Relaxed structures: RhCoP

In RhCoP, every Rh atom was replaced by Cu, Ag or Au. Each began in the structure of RhCoP, and the atoms and the lattice relaxed within its symmetry.

RhCoP (F-43m), relaxed in PBEsol (our DFT code):
{"group": "F-43m", "cell": {"a": 5.308}, "sites": [["Co", "4a", 0, 0, 0], ["P", "4c", 0.25, 0.25, 0.25], ["Rh", "4b", 0, 0, 0.5]]}

RhCoP (F-43m), relaxed in rev-vdW-DF2 (VASP):
{"group": "F-43m", "cell": {"a": 5.348}, "sites": [["Co", "4a", 0, 0, 0], ["P", "4c", 0.25, 0.25, 0.25], ["Rh", "4b", 0, 0, 0.5]]}

RhCoP (F-43m), relaxed in SCAN+rVV10 (VASP):
{"group": "F-43m", "cell": {"a": 5.298}, "sites": [["Co", "4a", 0, 0, 0], ["P", "4c", 0.25, 0.25, 0.25], ["Rh", "4b", 0, 0, 0.5]]}

RhCoP (F-43m), relaxed in r2SCAN+rVV10 (our DFT code):
{"group": "F-43m", "cell": {"a": 5.314}, "sites": [["Co", "4a", 0, 0, 0], ["P", "4c", 0.25, 0.25, 0.25], ["Rh", "4b", 0, 0, 0.5]]}

RhCoP (F-43m), relaxed in HSE12s (our DFT code):
{"group": "F-43m", "cell": {"a": 5.281}, "sites": [["Co", "4a", 0, 0, 0], ["P", "4c", 0.25, 0.25, 0.25], ["Rh", "4b", 0, 0, 0.5]]}

RhCoP (F-43m), relaxed in HSE06 (our DFT code):
{"group": "F-43m", "cell": {"a": 5.294}, "sites": [["Co", "4a", 0, 0, 0], ["P", "4c", 0.25, 0.25, 0.25], ["Rh", "4b", 0, 0, 0.5]]}

CuCoP (F-43m), relaxed in rev-vdW-DF2 (VASP):
{"group": "F-43m", "cell": {"a": 5.289}, "sites": [["Co", "4a", 0, 0, 0], ["Cu", "4b", 0, 0, 0.5], ["P", "4c", 0.25, 0.25, 0.25]]}

CuCoP (F-43m), relaxed in SCAN+rVV10 (VASP):
{"group": "F-43m", "cell": {"a": 5.233}, "sites": [["Co", "4a", 0, 0, 0], ["Cu", "4b", 0, 0, 0.5], ["P", "4c", 0.25, 0.25, 0.25]]}

CuCoP (F-43m), relaxed in r2SCAN+rVV10 (our DFT code):
{"group": "F-43m", "cell": {"a": 5.246}, "sites": [["Co", "4a", 0, 0, 0], ["Cu", "4b", 0, 0, 0.5], ["P", "4c", 0.25, 0.25, 0.25]]}

CuCoP (F-43m), relaxed in HSE12s (our DFT code):
{"group": "F-43m", "cell": {"a": 5.243}, "sites": [["Co", "4a", 0, 0, 0], ["Cu", "4b", 0, 0, 0.5], ["P", "4c", 0.25, 0.25, 0.25]]}

CuCoP (F-43m), relaxed in HSE06 (our DFT code):
{"group": "F-43m", "cell": {"a": 5.251}, "sites": [["Co", "4a", 0, 0, 0], ["Cu", "4b", 0, 0, 0.5], ["P", "4c", 0.25, 0.25, 0.25]]}

AgCoP (F-43m), spin-polarized, relaxed in PBEsol (our DFT code):
{"group": "F-43m", "cell": {"a": 5.538}, "sites": [["Ag", "4b", 0, 0, 0.5], ["Co", "4a", 0, 0, 0], ["P", "4c", 0.25, 0.25, 0.25]]}

AgCoP (F-43m), spin-polarized, relaxed in rev-vdW-DF2 (VASP):
{"group": "F-43m", "cell": {"a": 5.602}, "sites": [["Ag", "4b", 0, 0, 0.5], ["Co", "4a", 0, 0, 0], ["P", "4c", 0.25, 0.25, 0.25]]}

AgCoP (F-43m), spin-polarized, relaxed in SCAN+rVV10 (VASP):
{"group": "F-43m", "cell": {"a": 5.658}, "sites": [["Ag", "4b", 0, 0, 0.5], ["Co", "4a", 0, 0, 0], ["P", "4c", 0.25, 0.25, 0.25]]}

AgCoP (F-43m), spin-polarized, relaxed in r2SCAN+rVV10 (our DFT code):
{"group": "F-43m", "cell": {"a": 5.65}, "sites": [["Ag", "4b", 0, 0, 0.5], ["Co", "4a", 0, 0, 0], ["P", "4c", 0.25, 0.25, 0.25]]}

AgCoP (F-43m), spin-polarized, relaxed in HSE12s (our DFT code):
{"group": "F-43m", "cell": {"a": 5.836}, "sites": [["Ag", "4b", 0, 0, 0.5], ["Co", "4a", 0, 0, 0], ["P", "4c", 0.25, 0.25, 0.25]]}

AgCoP (F-43m), spin-polarized, relaxed in HSE06 (our DFT code):
{"group": "F-43m", "cell": {"a": 5.793}, "sites": [["Ag", "4b", 0, 0, 0.5], ["Co", "4a", 0, 0, 0], ["P", "4c", 0.25, 0.25, 0.25]]}

AuCoP (F-43m), spin-polarized, relaxed in PBEsol (our DFT code):
{"group": "F-43m", "cell": {"a": 5.566}, "sites": [["Au", "4b", 0, 0, 0.5], ["Co", "4a", 0, 0, 0], ["P", "4c", 0.25, 0.25, 0.25]]}

AuCoP (F-43m), spin-polarized, relaxed in rev-vdW-DF2 (VASP):
{"group": "F-43m", "cell": {"a": 5.623}, "sites": [["Au", "4b", 0, 0, 0.5], ["Co", "4a", 0, 0, 0], ["P", "4c", 0.25, 0.25, 0.25]]}

AuCoP (F-43m), spin-polarized, relaxed in SCAN+rVV10 (VASP):
{"group": "F-43m", "cell": {"a": 5.604}, "sites": [["Au", "4b", 0, 0, 0.5], ["Co", "4a", 0, 0, 0], ["P", "4c", 0.25, 0.25, 0.25]]}

AuCoP (F-43m), spin-polarized, relaxed in r2SCAN+rVV10 (our DFT code):
{"group": "F-43m", "cell": {"a": 5.631}, "sites": [["Au", "4b", 0, 0, 0.5], ["Co", "4a", 0, 0, 0], ["P", "4c", 0.25, 0.25, 0.25]]}

AuCoP (F-43m), spin-polarized, relaxed in HSE12s (our DFT code):
{"group": "F-43m", "cell": {"a": 5.783}, "sites": [["Au", "4b", 0, 0, 0.5], ["Co", "4a", 0, 0, 0], ["P", "4c", 0.25, 0.25, 0.25]]}

AuCoP (F-43m), spin-polarized, relaxed in HSE06 (our DFT code):
{"group": "F-43m", "cell": {"a": 5.737}, "sites": [["Au", "4b", 0, 0, 0.5], ["Co", "4a", 0, 0, 0], ["P", "4c", 0.25, 0.25, 0.25]]}

AgCoP (F-43m), held on the lattice of RhCoP, spin-polarized, relaxed in r2SCAN (our DFT code):
{"group": "F-43m", "cell": {"a": 5.327}, "sites": [["Ag", "4b", 0, 0, 0.5], ["Co", "4a", 0, 0, 0], ["P", "4c", 0.25, 0.25, 0.25]]}

AgCoP (F-43m), held on the lattice of RhCoP, spin-polarized, relaxed in PBEsol (our DFT code):
{"group": "F-43m", "cell": {"a": 5.308}, "sites": [["Ag", "4b", 0, 0, 0.5], ["Co", "4a", 0, 0, 0], ["P", "4c", 0.25, 0.25, 0.25]]}

AgCoP (F-43m), held on the lattice of RhCoP, spin-polarized, relaxed in rev-vdW-DF2 (VASP):
{"group": "F-43m", "cell": {"a": 5.347}, "sites": [["Ag", "4b", 0, 0, 0.5], ["Co", "4a", 0, 0, 0], ["P", "4c", 0.25, 0.25, 0.25]]}

AgCoP (F-43m), held on the lattice of RhCoP, spin-polarized, relaxed in SCAN+rVV10 (VASP):
{"group": "F-43m", "cell": {"a": 5.298}, "sites": [["Ag", "4b", 0, 0, 0.5], ["Co", "4a", 0, 0, 0], ["P", "4c", 0.25, 0.25, 0.25]]}

AgCoP (F-43m), held on the lattice of RhCoP, spin-polarized, relaxed in r2SCAN+rVV10 (our DFT code):
{"group": "F-43m", "cell": {"a": 5.314}, "sites": [["Ag", "4b", 0, 0, 0.5], ["Co", "4a", 0, 0, 0], ["P", "4c", 0.25, 0.25, 0.25]]}

AgCoP (F-43m), held on the lattice of RhCoP, spin-polarized, relaxed in HSE12s (our DFT code):
{"group": "F-43m", "cell": {"a": 5.281}, "sites": [["Ag", "4b", 0, 0, 0.5], ["Co", "4a", 0, 0, 0], ["P", "4c", 0.25, 0.25, 0.25]]}

AgCoP (F-43m), held on the lattice of RhCoP, spin-polarized, relaxed in HSE06 (our DFT code):
{"group": "F-43m", "cell": {"a": 5.294}, "sites": [["Ag", "4b", 0, 0, 0.5], ["Co", "4a", 0, 0, 0], ["P", "4c", 0.25, 0.25, 0.25]]}
